Relaxed structures: PtSn4

Biaxial strain was applied to PtSn4 in the (001) plane. Positive strain is tensile. The atoms and the rest of the lattice relaxed, so that the only stress is the imposed one.

PtSn4 (Ccce), relaxed in revPBE (SIESTA):
{"group": "Ccce", "origin": 2, "cell": {"a": 6.608, "b": 11.743, "c": 6.603}, "sites": [["Pt", "4a", 0, 0.25, 0.25], ["Sn", "16i", 0.1664, 0.1244, 0.5833]]}

PtSn4 (Ccce), -2% biaxial strain in the (001) plane, relaxed in PBEsol (VASP):
{"group": "Ccce", "origin": 2, "cell": {"a": 6.297, "b": 11.137, "c": 6.504}, "sites": [["Pt", "4a", 0, 0.25, 0.25], ["Sn", "16i", 0.1617, 0.1233, 0.5826]]}

PtSn4 (Ccce), -2% biaxial strain in the (001) plane, relaxed in revPBE (SIESTA):
{"group": "Ccce", "origin": 2, "cell": {"a": 6.476, "b": 11.518, "c": 6.694}, "sites": [["Pt", "4a", 0, 0.25, 0.25], ["Sn", "16i", 0.1628, 0.1238, 0.5821]]}

PtSn4 (Ccce), -1% biaxial strain in the (001) plane, relaxed in PBEsol (VASP):
{"group": "Ccce", "origin": 2, "cell": {"a": 6.361, "b": 11.25, "c": 6.465}, "sites": [["Pt", "4a", 0, 0.25, 0.25], ["Sn", "16i", 0.1633, 0.1237, 0.5833]]}

PtSn4 (Ccce), -1% biaxial strain in the (001) plane, relaxed in revPBE (SIESTA):
{"group": "Ccce", "origin": 2, "cell": {"a": 6.542, "b": 11.635, "c": 6.654}, "sites": [["Pt", "4a", 0, 0.25, 0.25], ["Sn", "16i", 0.1646, 0.1242, 0.5827]]}

PtSn4 (Ccce), +1% biaxial strain in the (001) plane, relaxed in PBEsol (VASP):
{"group": "Ccce", "origin": 2, "cell": {"a": 6.489, "b": 11.478, "c": 6.372}, "sites": [["Pt", "4a", 0, 0.25, 0.25], ["Sn", "16i", 0.1668, 0.1242, 0.5842]]}

PtSn4 (Ccce), +1% biaxial strain in the (001) plane, relaxed in revPBE (SIESTA):
{"group": "Ccce", "origin": 2, "cell": {"a": 6.674, "b": 11.87, "c": 6.549}, "sites": [["Pt", "4a", 0, 0.25, 0.25], ["Sn", "16i", 0.1682, 0.1246, 0.5837]]}

PtSn4 (Ccce), +2% biaxial strain in the (001) plane, relaxed in PBEsol (VASP):
{"group": "Ccce", "origin": 2, "cell": {"a": 6.554, "b": 11.591, "c": 6.325}, "sites": [["Pt", "4a", 0, 0.25, 0.25], ["Sn", "16i", 0.1686, 0.1244, 0.5843]]}

PtSn4 (Ccce), +2% biaxial strain in the (001) plane, relaxed in r2SCAN (VASP):
{"group": "Ccce", "origin": 2, "cell": {"a": 6.58, "b": 11.671, "c": 6.354}, "sites": [["Pt", "4a", 0, 0.25, 0.25], ["Sn", "16i", 0.1701, 0.1246, 0.5854]]}

PtSn4 (Ccce), +2% biaxial strain in the (001) plane, relaxed in revPBE (SIESTA):
{"group": "Ccce", "origin": 2, "cell": {"a": 6.74, "b": 11.988, "c": 6.497}, "sites": [["Pt", "4a", 0, 0.25, 0.25], ["Sn", "16i", 0.1699, 0.1247, 0.584]]}

PtSn4 (Ccce), +2% biaxial strain in the (001) plane, other dimensions held, relaxed in PBEsol (VASP):
{"group": "Ccce", "origin": 2, "cell": {"a": 6.554, "b": 11.591, "c": 6.42}, "sites": [["Pt", "4a", 0, 0.25, 0.25], ["Sn", "16i", 0.1677, 0.1254, 0.5842]]}

PtSn4 (Ccce), +2% biaxial strain in the (001) plane, other dimensions held, relaxed in revPBE (SIESTA):
{"group": "Ccce", "origin": 2, "cell": {"a": 6.74, "b": 11.988, "c": 6.6}, "sites": [["Pt", "4a", 0, 0.25, 0.25], ["Sn", "16i", 0.1693, 0.1258, 0.5838]]}
